Relaxed structures: Na5Co2S4Br

One point defect at a time was put into Na5Co2S4Br: Na vacancy (14-fold site); Co vacancy; Co interstitial. The perfect cell has 36 atoms. Its lattice was held, and the atoms relaxed.

Na5Co2S4Br (I4mm), spin-polarized, relaxed in r2SCAN:
{"group": "I4mm", "cell": {"a": 9.081, "c": 6.22}, "sites": [["Br", "2a", 0, 0, 0.5323], ["Co", "4b", 0, 0.5, 0.3066], ["Na", "2a", 0, 0, 0.9992], ["Na", "8c", 0.2156, 0.2156, 0.3607], ["S", "8d", 0, 0.3113, 0.0567]]}

A neutral Na vacancy (14-fold site) in Na5Co2S4Br (I4mm), 36-atom cell, spin-polarized, relaxed in PBEsol:
35
Lattice="0 8.9709 0 -8.9709 0 0 -4.4855 -4.4855 9.133" pbc="T T T"
Na -6.403 2.568 0.845
Na -2.567 2.568 0.845
Na -6.403 6.403 0.845
Na -2.567 6.403 0.845
Co -4.485 0 1.207
Co -8.971 4.485 1.198
Br -8.971 0 2.682
S -4.485 1.631 2.748
S -7.34 4.485 2.743
S -1.631 4.485 2.743
S -4.485 7.34 2.748
Na -4.485 4.485 3.062
Na -10.828 -1.859 3.886
Na -7.114 -1.859 3.886
Na -10.828 1.859 3.886
Na -7.114 1.859 3.886
Co -4.485 0 4.288
Co -8.971 4.485 4.291
S -6.136 0 5.748
S -2.835 0 5.748
S -8.971 2.832 5.751
S -8.971 6.139 5.751
Br -4.485 4.485 5.948
Na -11.476 -2.506 6.931
Na -6.466 -2.506 6.931
Na -11.476 2.506 6.931
Na -6.466 2.506 6.931
Co -4.485 0 7.204
Co -8.971 4.485 7.208
S -4.485 -1.62 8.777
S -4.485 1.62 8.777
S -10.591 4.485 8.782
S -7.351 4.485 8.782
Br -8.971 0 8.999
Na -4.485 4.485 9.007

A neutral Na vacancy (14-fold site) in Na5Co2S4Br (I4mm), 36-atom cell, spin-polarized, relaxed in r2SCAN:
35
Lattice="0 9.0808 0 -9.0808 0 0 -4.5404 -4.5404 9.3307" pbc="T T T"
Na -6.483 2.601 0.876
Na -2.598 2.601 0.876
Na -6.483 6.479 0.876
Na -2.598 6.479 0.876
Co -4.54 0 1.211
Co -9.081 4.54 1.215
Br -9.081 0 2.74
S -4.54 1.693 2.781
S -7.387 4.54 2.784
S -1.693 4.54 2.784
S -4.54 7.388 2.781
Na -4.54 4.54 3.142
Na -10.955 -1.881 3.99
Na -7.207 -1.881 3.99
Na -10.955 1.881 3.99
Na -7.207 1.881 3.99
Co -4.54 0 4.347
Co -9.081 4.54 4.359
S -9.081 -2.84 5.87
S -11.922 0 5.853
S -6.24 0 5.853
S -9.081 2.84 5.87
Br -4.54 4.54 6.075
Na -11.603 -2.518 7.091
Na -6.558 -2.518 7.091
Na -11.603 2.518 7.091
Na -6.558 2.518 7.091
Co -4.54 0 7.377
Co -9.081 4.54 7.388
S -4.54 -1.688 8.967
S -4.54 1.688 8.967
S -10.77 4.54 8.967
S -7.391 4.54 8.967
Br -9.081 0 9.203
Na -4.54 4.54 9.212

A neutral Co vacancy in Na5Co2S4Br (I4mm), 36-atom cell, spin-polarized, relaxed in PBEsol:
35
Lattice="0 8.9709 0 -8.9709 0 0 -4.4855 -4.4855 9.133" pbc="T T T"
Na -6.641 2.716 0.866
Na -2.33 2.716 0.866
Na -6.641 6.255 0.866
Na -2.33 6.255 0.866
Co -4.485 0 1.18
S -4.485 1.648 2.647
S -4.485 7.323 2.647
Br -8.971 0 2.813
S -7.221 4.485 3.009
S -1.75 4.485 3.009
Na -4.485 4.485 3.091
Na -7.054 1.93 3.873
Na -1.917 1.93 3.873
Na -7.054 7.041 3.873
Na -1.917 7.041 3.873
Co -4.485 0 4.122
Co -8.971 4.485 4.343
S -6.131 0 5.645
S -2.84 0 5.645
S -8.971 -2.829 5.871
S -8.971 2.829 5.871
Br -4.485 4.485 5.878
Na -8.971 0 6.176
Na -11.547 -2.605 6.865
Na -6.395 -2.605 6.865
Na -11.547 2.605 6.865
Na -6.395 2.605 6.865
Co -4.485 0 7.182
Co -8.971 4.485 7.367
S -4.485 -1.728 8.544
S -4.485 1.728 8.544
S -10.616 4.485 8.844
S -7.326 4.485 8.844
Br -8.971 0 9.03
Na -4.485 4.485 9.02

A neutral Co vacancy in Na5Co2S4Br (I4mm), 36-atom cell, spin-polarized, relaxed in r2SCAN (doubtful):
35
Lattice="0 9.0808 0 -9.0808 0 0 -4.5404 -4.5404 9.3307" pbc="T T T"
Na -6.694 2.715 0.893
Na -2.387 2.715 0.893
Na -6.694 6.366 0.893
Na -2.387 6.366 0.893
Co -4.54 0 1.194
S -4.54 1.702 2.742
S -4.54 7.379 2.742
Br -9.081 0 2.876
S -7.322 4.54 3.021
S -1.759 4.54 3.021
Na -4.54 4.54 3.169
Na -7.115 1.951 3.965
Na -1.966 1.951 3.965
Na -7.115 7.129 3.965
Na -1.966 7.129 3.965
Co -4.54 0 4.281
Co -9.081 4.54 4.383
S -11.903 0 5.837
S -6.258 0 5.837
S -9.081 -2.82 5.906
S -9.081 2.82 5.906
Br -4.54 4.54 6.003
Na -9.081 0 6.325
Na -11.68 -2.641 7.039
Na -6.482 -2.641 7.039
Na -11.68 2.641 7.039
Na -6.482 2.641 7.039
Co -4.54 0 7.364
Co -9.081 4.54 7.454
S -4.54 -1.742 8.744
S -4.54 1.742 8.744
S -10.789 4.54 8.98
S -7.373 4.54 8.98
Br -9.081 0 9.209
Na -4.54 4.54 9.236

A neutral Co interstitial in Na5Co2S4Br (I4mm), 36-atom cell, spin-polarized, relaxed in PBEsol (doubtful):
37
Lattice="0 8.9709 0 -8.9709 0 0 -4.4855 -4.4855 9.133" pbc="T T T"
Na -2.647 2.708 0.679
Na -2.647 6.325 0.679
Na -6.48 2.447 0.938
Na -6.48 6.586 0.938
Co -8.918 4.516 1.03
Co -4.436 0.031 1.22
S -7.364 4.516 2.645
S -1.588 4.516 2.59
S -4.422 1.692 2.731
S -4.422 7.341 2.731
Br -8.798 0.031 2.752
Na -4.474 4.516 3.008
Na -10.792 1.926 3.769
Na -10.792 7.107 3.769
Na -6.978 1.982 3.892
Na -6.978 7.05 3.892
Co -4.389 0.031 4.247
Co -8.967 4.516 4.21
S -6.132 0.031 5.721
S -8.912 2.874 5.708
S -8.912 6.159 5.708
S -11.682 0.031 5.767
Br -4.432 4.516 5.878
Na -8.901 0.031 6.016
Na -11.408 -2.575 6.822
Na -6.395 -2.6 6.836
Na -11.408 2.637 6.822
Na -6.395 2.662 6.836
Co -8.916 4.516 7.222
Co -5.444 0.031 7.751
Co -12.039 0.031 7.998
S -4.394 -1.559 8.706
S -4.394 1.621 8.706
Br -9.527 0.031 8.768
S -10.556 4.516 8.787
S -7.281 4.516 8.798
Na -4.464 4.516 9.06
